NbSn3S8 (P2/m)

The starting structure is that of SnS2 (P-3m1), with 1/4 of the Sn replaced by Nb in one ordered arrangement.

How was it computed?
Our DFT code relaxed the cell in r2SCAN+D3(BJ), with our DFT code's soft PAW datasets, plane waves to 500 eV, Gaussian smearing of 0.1 eV. That geometry also served for the hybrid HSE06+D3(BJ) (our DFT code). A copy was also relaxed with rVV10 (our DFT code).

Computing times, on virtual CPUs of a shared AMD EPYC server
Method | k-points | One run
r2SCAN+D3(BJ) (our DFT code) | 5×8×3 | 86 s on 1 CPU
r2SCAN+D3(BJ) (VASP) | 5×8×3 | not given
rVV10 (our DFT code) | 5×8×3 | 60 s on 1 CPU
r2SCAN (our DFT code) | 5×8×3 | 56 s on 1 CPU
mTASK (VASP) | 5×8×3 | not given
HSEsol (our DFT code) | 5×8×3 | 57 s on 6 CPUs
HSE06+D3(BJ) (our DFT code) | 5×8×3 | 74 s on 6 CPUs
PBEsol+DMFT (w2dynamics) | 10×6×4 | not given
One run is the wall time to compute the 12-atom cell from scratch, at fixed geometry with those k-points, plus any analysis of its bands, orbitals and charges, which differs between methods. DMFT's k-points and times are for primitive cells, which can have fewer atoms, and one run covers its bands and all the iterations of its loop.

The formation energy's elemental references include the S8 molecule. HSE06+D3(BJ) tends to make a metal's bands too wide and its moments too large, so a GGA is often nearer to measurement. The density of states is a broadened average over interpolated bands, and can be 20% or more from the value at the Fermi level itself.

Where are the atoms?
The crystal is monoclinic (P2/m). Its primitive cell in extended XYZ format, in Å:
12
Lattice="5.8801 0 0.0257 0 3.5786 0 0.0577 0 12.8345" pbc="T T T"
S 1.462 1.789 1.071
S 4.396 0 2.148
S 1.413 0 4.377
S 4.476 1.789 5.423
S 1.462 1.789 7.437
S 4.525 0 8.483
S 1.542 0 10.712
S 4.476 1.789 11.789
Nb 0.029 0 6.417
Sn 0 0 0
Sn 5.853 1.789 3.22
Sn 0.084 1.789 9.64

What does the calculation predict?
Property | r2SCAN+D3(BJ) | HSE06+D3(BJ) | rVV10
Formation energy (eV/atom) | −0.718 | n/a | −0.624
Volume per atom (Å³) | 22.51 | n/a | 23.16
Bulk modulus (GPa) | n/a | n/a | 36
Density of states within 0.4 eV of E_F (states/eV per atom) | 0.20 | 0.13 | 0.25
Shear modulus (GPa) | n/a | n/a | 20

It has no band gap in r2SCAN+D3(BJ). It has none in HSEsol or HSE06+D3(BJ) either. Dynamical mean-field theory (PBEsol+DMFT in w2dynamics; U = 3 eV and J = 0.48 eV on Nb d; a static U of 3 eV on S p) describes the paramagnet at 600 K. Such results depend on U and J, and some true Mott insulators stay metals. The paramagnet is a Fermi liquid. It has a mass enhancement of 1.2 and no large unscreened d moment.

What is known of its stability?
At 0 K, rVV10 finds it unstable, with imaginary vibration at the zone centre (down to 52i cm⁻¹).